Relaxed structures: Si5Ge4Sn

In Si5Ge4Sn, one Ge atom in 20 (next to 4 Ge) was replaced by C, S or Sb. All runs used one cell of 50 atoms, in which the atoms and the lattice relaxed.

C substituting for Ge (next to 4 Ge) in Si5Ge4Sn (Imm2), 1 in 20, relaxed in r2SCAN:
50
Lattice="-3.9536 -7.8978 0 7.9069 -3.9488 0 -1.9767 5.9233 14.0514" pbc="T T T"
Si 1.96 -5.915 -0.001
Si 5.93 -5.923 0.009
Si 1.994 -1.983 -0.001
Si -1.977 -7.896 1.326
Si 1.977 -7.899 1.326
Si -1.974 -3.948 1.33
Si 1.977 -3.949 1.325
Si 5.927 -3.949 1.33
Si 0 -7.898 2.653
Si 3.965 -7.913 2.671
Si 3.939 -3.966 2.664
Si 0.015 -3.932 2.664
Si -0.011 0.015 2.671
Si 3.921 -5.952 3.987
Si -3.954 -5.923 4.031
Si -0.004 -5.915 3.955
Si 3.958 -1.983 3.955
Si 0.033 -1.946 3.987
Sn -1.977 -1.974 5.524
Sn -1.934 -5.983 5.612
Sn 1.925 -5.985 5.604
Sn 2.028 -1.912 5.604
Sn 5.888 -1.915 5.612
Ge 1.977 -3.949 7.149
Ge -2.059 -3.945 7.156
Ge -1.894 -0.004 7.156
Ge 1.672 -7.896 7.385
Ge 2.281 -0.002 7.385
Ge -0.035 -4.042 8.539
Ge 3.989 -3.856 8.539
Ge -4.062 -3.925 8.575
Ge 0.108 -0.024 8.575
C 3.953 0 8.605
Ge -0.004 -6.183 9.8
Ge 3.957 -1.715 9.8
Ge -0.003 -2.032 9.975
Ge -3.95 -1.917 9.975
Ge 0 1.974 9.989
Si 1.946 -5.96 11.266
Si -1.977 -1.974 11.325
Si 2.007 -1.938 11.266
Si 2.012 1.924 11.277
Si -2.012 2.025 11.277
Ge 1.977 -3.949 12.623
Ge -1.951 -3.973 12.657
Ge -2.003 0.024 12.657
Ge 1.967 -0.007 12.693
Ge -1.967 3.956 12.693
Si 0.012 -3.941 14.044
Si -3.966 -0.008 14.044

C substituting for Ge (next to 4 Ge) in Si5Ge4Sn (Imm2), 1 in 20, relaxed in PBE:
50
Lattice="-3.9899 -7.9653 0 7.9797 -3.9826 0 -1.9949 5.974 14.182" pbc="T T T"
Si 2.007 -9.949 0.006
Si -2.007 -5.982 0.006
Si 1.978 -5.965 0.013
Si 5.985 -5.974 0.023
Si 2.012 -2 0.013
Si -1.996 -7.964 1.342
Si 1.996 -7.967 1.342
Si -1.992 -3.982 1.346
Si 1.995 -3.983 1.341
Si 5.982 -3.983 1.346
Si 0 -7.965 2.67
Si 4.002 -7.981 2.689
Si 0.015 -3.965 2.682
Si 3.975 -4 2.682
Si -0.012 0.016 2.689
Si -0.005 -5.966 3.975
Si 3.955 -6.003 4.008
Si 0.035 -1.962 4.008
Si 3.995 -1.999 3.975
Si -3.99 -5.974 4.054
Sn -1.95 -6.038 5.647
Sn 1.94 -6.041 5.639
Sn -1.995 -1.991 5.553
Sn 2.05 -1.925 5.639
Sn 5.94 -1.927 5.647
Ge -2.082 -3.978 7.21
Ge 1.995 -3.983 7.203
Ge -1.908 -0.004 7.21
Ge 1.68 -7.963 7.453
Ge 2.31 -0.002 7.453
Ge -0.038 -4.078 8.616
Ge 4.027 -3.887 8.616
Ge -4.101 -3.957 8.656
Ge 0.111 -0.025 8.656
C 3.99 0 8.689
Ge -0.004 -6.241 9.894
Ge 3.994 -1.725 9.894
Ge -0.003 -2.053 10.079
Ge -3.986 -1.93 10.079
Ge 0 1.991 10.093
Si 1.962 -6.012 11.38
Si -1.995 -1.991 11.444
Si 2.028 -1.954 11.38
Si 2.032 1.939 11.392
Si -2.032 2.044 11.392
Ge -1.968 -4.008 12.788
Ge 1.995 -3.983 12.752
Ge -2.022 0.025 12.788
Ge 1.985 -0.008 12.823
Ge -1.985 3.99 12.823

S substituting for Ge (next to 4 Ge) in Si5Ge4Sn (Imm2), 1 in 20, relaxed in r2SCAN:
50
Lattice="-3.9964 -7.9613 0 7.9933 -3.9808 0 -1.9984 5.9711 14.1573" pbc="T T T"
Si 1.995 -9.953 0.018
Si -1.995 -5.97 0.018
Si 1.995 -5.97 0.027
Si 5.995 -5.971 0.021
Si 2.002 -1.991 0.027
Si -1.995 -7.961 1.336
Si 1.995 -7.962 1.336
Si -1.999 -3.982 1.335
Si 1.998 -3.981 1.339
Si 5.995 -3.98 1.335
Si 0 -7.961 2.658
Si 3.993 -7.96 2.653
Si -0.001 -3.98 2.655
Si 3.998 -3.982 2.655
Si 0.004 -0.001 2.653
Si -3.996 -5.971 3.959
Si -0.001 -5.969 3.965
Si 4 -5.972 3.965
Si -0.003 -1.989 3.965
Si 3.998 -1.993 3.965
Sn -2.002 -5.959 5.555
Sn 1.999 -5.96 5.557
Sn -1.998 -1.99 5.56
Sn 1.997 -2.001 5.557
Sn 5.999 -2.002 5.555
Ge 2.052 -7.963 7.178
Ge -2.012 -3.98 7.207
Ge 1.998 -3.981 7.214
Ge -1.984 0 7.207
Ge 1.945 0.001 7.178
Ge -3.996 -3.971 8.636
Ge -0.005 -4 8.612
Ge 4.001 -3.962 8.612
Ge 0 -0.009 8.636
S 3.997 0 8.686
Ge 0.001 -5.913 10.139
Ge -3.991 -1.969 10.065
Ge -0.006 -2.011 10.065
Ge 3.995 -2.048 10.139
Ge 0 1.99 10.061
Si 2.019 -5.975 11.439
Si -1.998 -1.99 11.431
Si 1.978 -1.986 11.439
Si -1.981 2 11.442
Si 1.981 1.98 11.442
Ge -1.999 -3.981 12.803
Ge 1.998 -3.981 12.804
Ge -1.997 0 12.803
Ge 1.993 -0.003 12.816
Ge -1.993 3.983 12.816

S substituting for Ge (next to 4 Ge) in Si5Ge4Sn (Imm2), 1 in 20, relaxed in PBE:
50
Lattice="-4.0333 -8.034 0 8.0664 -4.0169 0 -2.0166 6.0254 14.3037" pbc="T T T"
Si 2.014 -10.042 0.035
Si -2.014 -6.026 0.035
Si 2.012 -6.024 0.043
Si 6.05 -6.025 0.038
Si 2.021 -2.01 0.043
Si -2.013 -8.034 1.353
Si 2.013 -8.034 1.353
Si -2.017 -4.018 1.352
Si 2.017 -4.017 1.357
Si 6.05 -4.016 1.352
Si 0 -8.034 2.677
Si 4.031 -8.033 2.672
Si -0.001 -4.014 2.674
Si 4.034 -4.019 2.674
Si 0.002 -0.001 2.672
Si -4.033 -6.025 3.98
Si -0.002 -6.022 3.984
Si 4.036 -6.028 3.986
Si -0.003 -2.006 3.986
Si 4.035 -2.012 3.984
Sn -2.021 -6.016 5.589
Sn 2.016 -6.014 5.591
Sn -2.017 -2.009 5.594
Sn 2.018 -2.02 5.591
Sn 6.054 -2.018 5.589
Ge 2.051 -8.034 7.248
Ge 1.982 0 7.248
Ge -2.041 -4.017 7.266
Ge 2.017 -4.017 7.275
Ge -1.992 0 7.266
Ge -4.041 -4.004 8.728
Ge -0.01 -4.04 8.696
Ge 4.043 -3.994 8.696
Ge 0.007 -0.013 8.728
S 4.033 0 8.782
Ge -4.027 -1.981 10.182
Ge -0.006 -2.036 10.182
Ge 0 2.008 10.176
Ge 0 -5.975 10.251
Ge 4.033 -2.059 10.251
Si 2.038 -6.029 11.574
Si -2.017 -2.008 11.564
Si 1.995 -2.005 11.574
Si -1.997 2.019 11.577
Si 1.997 1.998 11.577
Ge -2.016 -4.016 12.952
Ge 2.017 -4.017 12.954
Ge -2.017 -0.001 12.952
Ge 2.011 -0.003 12.967
Ge -2.011 4.02 12.967

Sb substituting for Ge (next to 4 Ge) in Si5Ge4Sn (Imm2), 1 in 20, relaxed in r2SCAN:
50
Lattice="-4.0055 -7.9916 0 7.9951 -3.9878 0 -1.9948 5.9897 14.1726" pbc="T T T"
Si 1.988 -9.986 0.035
Si -2.001 -5.991 0.035
Si 1.997 -5.991 0.034
Si 5.994 -5.986 0.033
Si 1.996 -1.995 0.034
Si -2.005 -7.991 1.338
Si 1.993 -7.986 1.338
Si -2.006 -3.996 1.339
Si 1.996 -3.993 1.34
Si 5.998 -3.989 1.339
Si -0.006 -7.988 2.652
Si 3.988 -7.98 2.651
Si -0.008 -3.997 2.65
Si 4 -3.988 2.65
Si 0.005 -0.005 2.651
Si -4.004 -5.994 3.941
Si -0.005 -5.993 3.955
Si 4.006 -5.98 3.955
Si -0.014 -2.005 3.955
Si 3.998 -1.992 3.955
Sn -2.011 -5.952 5.534
Sn 2.002 -5.95 5.532
Sn 1.99 -2.036 5.532
Sn 6.003 -2.033 5.534
Sn -2.001 -1.999 5.565
Ge 2.148 -7.987 7.109
Ge 1.845 0.002 7.109
Ge -1.99 -3.991 7.22
Ge 1.996 -3.993 7.226
Ge -2.012 -0.006 7.22
Ge 0.001 -3.957 8.633
Ge 3.992 -4.028 8.633
Sb 3.999 0.003 8.614
Ge -3.963 -4.001 8.662
Ge -0.039 0.004 8.662
Ge -3.996 -2.009 10.095
Ge -0.006 -1.988 10.095
Ge 0.002 1.997 10.089
Ge -0.003 -5.863 10.175
Ge 3.996 -2.122 10.175
Si 2.019 -5.985 11.481
Si -2.001 -1.999 11.462
Si 1.974 -2 11.481
Si -1.975 1.989 11.481
Si 1.978 2.005 11.481
Ge -2.008 -3.988 12.84
Ge 1.996 -3.993 12.849
Ge -1.994 -0.009 12.84
Ge 2.002 0.002 12.837
Ge -1.999 3.992 12.837

Sb substituting for Ge (next to 4 Ge) in Si5Ge4Sn (Imm2), 1 in 20, relaxed in PBE:
50
Lattice="-4.0514 -8.0612 0 8.0958 -4.0271 0 -2.0222 6.0442 14.2993" pbc="T T T"
Si 2.018 -10.076 0.049
Si -2.023 -6.044 0.049
Si 2.024 -6.045 0.048
Si 6.071 -6.043 0.049
Si 2.022 -2.014 0.048
Si -2.026 -8.062 1.355
Si 2.021 -8.058 1.355
Si -2.028 -4.032 1.356
Si 2.023 -4.029 1.357
Si 6.074 -4.027 1.356
Si -0.003 -8.06 2.665
Si 4.041 -8.053 2.664
Si -0.006 -4.033 2.663
Si 4.052 -4.026 2.663
Si 0.005 -0.005 2.664
Si -4.051 -6.046 3.958
Si -0.003 -6.047 3.972
Si 4.058 -6.035 3.971
Si -0.012 -2.023 3.971
Si 4.049 -2.012 3.972
Sn -2.034 -6.005 5.559
Sn 2.03 -6.004 5.558
Sn 2.016 -2.055 5.558
Sn 6.08 -2.054 5.559
Sn -2.025 -2.016 5.589
Ge 2.179 -8.06 7.164
Ge 1.867 0.001 7.164
Ge -2.015 -4.026 7.273
Ge 2.023 -4.029 7.281
Ge -2.035 -0.006 7.273
Ge 4.044 -4.063 8.708
Ge -4.01 -4.033 8.74
Ge 0.001 -3.995 8.708
Ge -0.04 0.001 8.74
Sb 4.049 0.001 8.687
Ge -4.044 -2.021 10.2
Ge -0.006 -2.01 10.2
Ge 0.001 2.015 10.193
Ge -0.001 -5.919 10.279
Ge 4.046 -2.139 10.279
Si 2.047 -6.04 11.597
Si -2.025 -2.016 11.58
Si 1.999 -2.019 11.597
Si -2.001 2.008 11.598
Si 2.002 2.022 11.598
Ge -2.03 -4.023 12.973
Ge 2.023 -4.029 12.981
Ge -2.019 -0.008 12.973
Ge 2.027 0.001 12.972
Ge -2.026 4.029 12.972
